Relaxed structures: LaIrAuAl5

One point defect at a time was put into LaIrAuAl5: Ir vacancy; Au-on-Ir antisite; Au vacancy. The perfect cell has 32 atoms. Its lattice was held, and the atoms relaxed.

LaIrAuAl5 (Imm2), relaxed in PBEsol (VASP):
{"group": "Imm2", "cell": {"a": 4.105, "b": 7.327, "c": 9.914}, "sites": [["Al", "2b", 0, 0.5, 0.9973], ["Al", "4d", 0, 0.1815, 0.3425], ["Al", "4d", 0, 0.1966, 0.6454], ["Au", "2b", 0, 0.5, 0.245], ["Ir", "2b", 0, 0.5, 0.7577], ["La", "2a", 0, 0, 0]]}

A neutral Ir vacancy in LaIrAuAl5 (Imm2), 32-atom cell, relaxed in r2SCAN (VASP):
{"group": "Fmm2", "cell": {"a": 8.27, "b": 14.66, "c": 19.916}, "sites": [["Al", "4a", 0, 0, 0], ["Al", "4a", 0, 0, 0.4809], ["Al", "8b", 0.25, 0.25, 0.249], ["Al", "8c", 0, 0.1515, 0.3273], ["Al", "8c", 0, 0.1521, 0.8218], ["Al", "8c", 0, 0.1573, 0.6701], ["Al", "8c", 0, 0.161, 0.1714], ["Al", "16e", 0.2433, 0.0912, 0.9247], ["Al", "16e", 0.2492, 0.098, 0.0732], ["Au", "4a", 0, 0, 0.1242], ["Au", "4a", 0, 0, 0.6122], ["Au", "8b", 0.25, 0.25, 0.3728], ["Ir", "4a", 0, 0, 0.8795], ["Ir", "8b", 0.25, 0.25, 0.13], ["La", "8c", 0, 0.2479, 0.5012], ["La", "8d", 0.2464, 0, 0.7486]]}

A neutral Ir vacancy in LaIrAuAl5 (Imm2), 32-atom cell, relaxed in PBEsol (VASP):
{"group": "Fmm2", "cell": {"a": 8.21, "b": 14.654, "c": 19.827}, "sites": [["Al", "4a", 0, 0, 0], ["Al", "4a", 0, 0, 0.4807], ["Al", "8b", 0.25, 0.25, 0.2493], ["Al", "8c", 0, 0.1481, 0.3282], ["Al", "8c", 0, 0.1521, 0.8213], ["Al", "8c", 0, 0.1566, 0.6705], ["Al", "8c", 0, 0.1604, 0.1721], ["Al", "16e", 0.2433, 0.0916, 0.9245], ["Al", "16e", 0.2493, 0.0984, 0.0724], ["Au", "4a", 0, 0, 0.1246], ["Au", "4a", 0, 0, 0.6125], ["Au", "8b", 0.25, 0.25, 0.3733], ["Ir", "4a", 0, 0, 0.8788], ["Ir", "8b", 0.25, 0.25, 0.1295], ["La", "8c", 0, 0.2484, 0.5014], ["La", "8d", 0.2461, 0, 0.7486]]}

A neutral Au-on-Ir antisite in LaIrAuAl5 (Imm2), 32-atom cell, relaxed in r2SCAN (VASP):
{"group": "Fmm2", "cell": {"a": 8.27, "b": 14.66, "c": 19.916}, "sites": [["Al", "4a", 0, 0, 0.4974], ["Al", "4a", 0, 0, 0.9998], ["Al", "8b", 0.25, 0.25, 0.2481], ["Al", "8c", 0, 0.1503, 0.8225], ["Al", "8c", 0, 0.1582, 0.3202], ["Al", "8c", 0, 0.1597, 0.6711], ["Al", "8c", 0, 0.1601, 0.1712], ["Al", "16e", 0.2431, 0.0919, 0.9242], ["Al", "16e", 0.2491, 0.0979, 0.5731], ["Au", "4a", 0, 0, 0.1228], ["Au", "4a", 0, 0, 0.3737], ["Au", "4a", 0, 0, 0.621], ["Au", "8b", 0.25, 0.25, 0.3721], ["Ir", "4a", 0, 0, 0.8804], ["Ir", "8b", 0.25, 0.25, 0.129], ["La", "8c", 0, 0.2488, 0.0013], ["La", "8d", 0.2468, 0, 0.7481]]}

A neutral Au-on-Ir antisite in LaIrAuAl5 (Imm2), 32-atom cell, relaxed in PBEsol (VASP):
{"group": "Fmm2", "cell": {"a": 8.21, "b": 14.654, "c": 19.827}, "sites": [["Al", "4a", 0, 0, 0.4974], ["Al", "4a", 0, 0, 0.9999], ["Al", "8b", 0.25, 0.25, 0.2483], ["Al", "8c", 0, 0.1499, 0.8218], ["Al", "8c", 0, 0.1575, 0.3201], ["Al", "8c", 0, 0.1591, 0.6715], ["Al", "8c", 0, 0.1596, 0.1716], ["Al", "16e", 0.2434, 0.0924, 0.9244], ["Al", "16e", 0.249, 0.0982, 0.5726], ["Au", "4a", 0, 0, 0.1233], ["Au", "4a", 0, 0, 0.3733], ["Au", "4a", 0, 0, 0.6216], ["Au", "8b", 0.25, 0.25, 0.3726], ["Ir", "4a", 0, 0, 0.8799], ["Ir", "8b", 0.25, 0.25, 0.1285], ["La", "8c", 0, 0.2486, 0.0014], ["La", "8d", 0.2468, 0, 0.7481]]}

A neutral Au vacancy in LaIrAuAl5 (Imm2), 32-atom cell, relaxed in r2SCAN (VASP):
{"group": "Fmm2", "cell": {"a": 8.27, "b": 14.66, "c": 19.916}, "sites": [["Al", "4a", 0, 0, 0.261], ["Al", "4a", 0, 0, 0.7485], ["Al", "8b", 0.25, 0.25, 0.4977], ["Al", "8c", 0, 0.1498, 0.0745], ["Al", "8c", 0, 0.1518, 0.5724], ["Al", "8c", 0, 0.1535, 0.4148], ["Al", "8c", 0, 0.1617, 0.9209], ["Al", "16e", 0.2482, 0.0966, 0.3227], ["Al", "16e", 0.2498, 0.0903, 0.1712], ["Au", "4a", 0, 0, 0.8727], ["Au", "8b", 0.25, 0.25, 0.121], ["Ir", "4a", 0, 0, 0.1351], ["Ir", "4a", 0, 0, 0.6292], ["Ir", "8b", 0.25, 0.25, 0.3786], ["La", "8c", 0, 0.2472, 0.2493], ["La", "8d", 0.2482, 0, 0.4994]]}

A neutral Au vacancy in LaIrAuAl5 (Imm2), 32-atom cell, relaxed in PBEsol (VASP):
{"group": "Fmm2", "cell": {"a": 8.21, "b": 14.654, "c": 19.827}, "sites": [["Al", "4a", 0, 0, 0.2617], ["Al", "4a", 0, 0, 0.7487], ["Al", "8b", 0.25, 0.25, 0.4978], ["Al", "8c", 0, 0.1491, 0.0737], ["Al", "8c", 0, 0.1512, 0.4148], ["Al", "8c", 0, 0.1516, 0.5715], ["Al", "8c", 0, 0.1616, 0.9214], ["Al", "16e", 0.2489, 0.0968, 0.3222], ["Al", "16e", 0.2499, 0.0909, 0.6719], ["Au", "4a", 0, 0, 0.8736], ["Au", "8b", 0.25, 0.25, 0.1216], ["Ir", "4a", 0, 0, 0.1351], ["Ir", "4a", 0, 0, 0.6284], ["Ir", "8b", 0.25, 0.25, 0.378], ["La", "8c", 0, 0.247, 0.2494], ["La", "8d", 0.2481, 0, 0.4994]]}
